Relaxed structures: BaZrO3

The amount of N in BaZrO3 was varied, by putting it in place of one O atom (site 2 of 2) in cells of 20 and 10 atoms. In each cell the atoms and the lattice relaxed.

N substituting for O (site 2 of 2) in BaZrO3 (I4/mcm), 8.33% N, spin-polarized, relaxed in PBEsol (Quantum ESPRESSO):
{"group": "Amm2", "cell": {"a": 8.398, "b": 8.435, "c": 8.347}, "sites": [["Ba", "4c", 0.2525, 0, 0.9987], ["Ba", "4c", 0.2535, 0, 0.5001], ["N", "2a", 0, 0, 0.7344], ["O", "2a", 0, 0, 0.2712], ["O", "2b", 0.5, 0, 0.236], ["O", "2b", 0.5, 0, 0.7626], ["O", "4d", 0, 0.2309, 0.9999], ["O", "4e", 0.5, 0.2364, 0.4997], ["O", "8f", 0.251, 0.2442, 0.2499], ["Zr", "4d", 0, 0.2464, 0.2502], ["Zr", "4e", 0.5, 0.2489, 0.2496]]}

N substituting for O (site 2 of 2) in BaZrO3 (I4/mcm), 16.7% N, spin-polarized, relaxed in PBEsol (Quantum ESPRESSO):
10
Lattice="0.0717 -5.98 0 -5.98 0.0717 0 3.0258 -3.0258 -4.1809" pbc="T T T"
Ba -2.926 -5.951 -2.096
O 0.071 -5.98 -2.09
O -2.955 -2.955 -2.09
Ba 0.028 -2.997 -2.085
N -1.483 -4.508 0
O -4.486 -4.376 0
Zr -2.979 -2.933 0
O -1.422 -1.532 0
O -4.406 -1.38 0
Zr -5.959 0.047 0
